Tetragonal YMn8Zn3 from first principles

The starting structure is that of NdZn11 (I41/amd), with the Zn on one of its sites replaced by Mn, and Nd replaced by Y.

VASP relaxed the atoms and the lattice in PBE, with PBE PAW potentials (Mn_pv, Zn, Y_sv), a 520 eV cutoff, Gaussian smearing of 0.1 eV and 5×5×5 k-points along the computed cell's own vectors. The spins are collinear and spin–orbit coupling is left out, so no moment has an orbital part. An atom's moment is the part within a sphere round it, so the atoms' moments needn't add up to the cell's. In a test, such moments on V to Ni lay typically 0.2 to 0.4 μB from measured ordered moments.

Computing times, on virtual CPUs of a shared server
Method | k-points | Work | Runs | Total CPU time
PBE (VASP) | 5×5×5 | 1 cell of 24 atoms, relaxed | 5 | 8.4 h
A total includes any relaxation, mostly from another method's geometry, and further runs for band edges, spin states, other properties or references, whose cells and meshes can differ.

A machine-learned potential finds that the relaxed structure, once disturbed, distorts and gains about 6 meV per atom or more. The PBE formation energy is against the pure elements, each relaxed by the same method, and has no fitted corrections. In a test on known compounds, such values lay typically 0.05 eV per atom from measured enthalpies, and over 0.18 in one case of ten.

The crystal is tetragonal (I41/amd). Its 24-atom cell in JSON:
{"lattice_angstrom": [[-4.9549, 4.9549, 3.2413], [4.9549, -4.9549, 3.2413], [4.9549, 4.9549, -3.2413]], "species": ["Mn", "Mn", "Mn", "Mn", "Mn", "Mn", "Mn", "Mn", "Mn", "Mn", "Mn", "Mn", "Mn", "Mn", "Mn", "Mn", "Zn", "Zn", "Zn", "Zn", "Zn", "Zn", "Y", "Y"], "fractional": [[0.1752, 0.5821, 0.8354], [0.7467, 0.3398, 0.1646], [0.1752, 0.3398, 0.5931], [0.3321, 0.4252, 0.3354], [0.0898, 0.9967, 0.6646], [0.7467, 0.5821, 0.4069], [0.4179, 0.2533, 0.5931], [0.6602, 0.8248, 0.4069], [0.0033, 0.9102, 0.3354], [0.5748, 0.6679, 0.6646], [0.5748, 0.9102, 0.9069], [0.4179, 0.8248, 0.1646], [0.6602, 0.2533, 0.8354], [0.0033, 0.6679, 0.0931], [0.3321, 0.9967, 0.9069], [0.0898, 0.4252, 0.0931], [0.75, 0.25, 0.5], [0.0, 0.0, 0.0], [0.875, 0.125, 0.75], [0.875, 0.125, 0.25], [0.875, 0.625, 0.75], [0.375, 0.125, 0.25], [0.5, 0.5, 0.0], [0.25, 0.75, 0.5]]}

Spin moments in μB, in the same order of atoms:
PBE: 0.64 0.64 0.64 0.64 0.64 0.64 0.64 0.64 0.64 0.64 0.64 0.64 0.64 0.64 0.64 0.64 −0.01 −0.01 −0.02 −0.02 −0.02 −0.02 −0.04 −0.04

Property | Method and value
Net spin moment of the 24-atom cell | PBE gives 10.25 μB
Formation energy | PBE gives 0.144 eV/atom
Volume | PBE gives 13.26 Å³ per atom

In PBE the state given has parallel spins, and no gap or one of under 0.1 eV. Its spins started with sizes of 4 μB on Mn. The crystal was relaxed from a start with parallel spins. No other order was tried, so the true one is left open. The relaxation kept the symmetry of the atoms and their starting spins. Any distortions of under 0.02 Å were then averaged out.

As the formation energy is positive, the crystal is unstable against its elements in this method.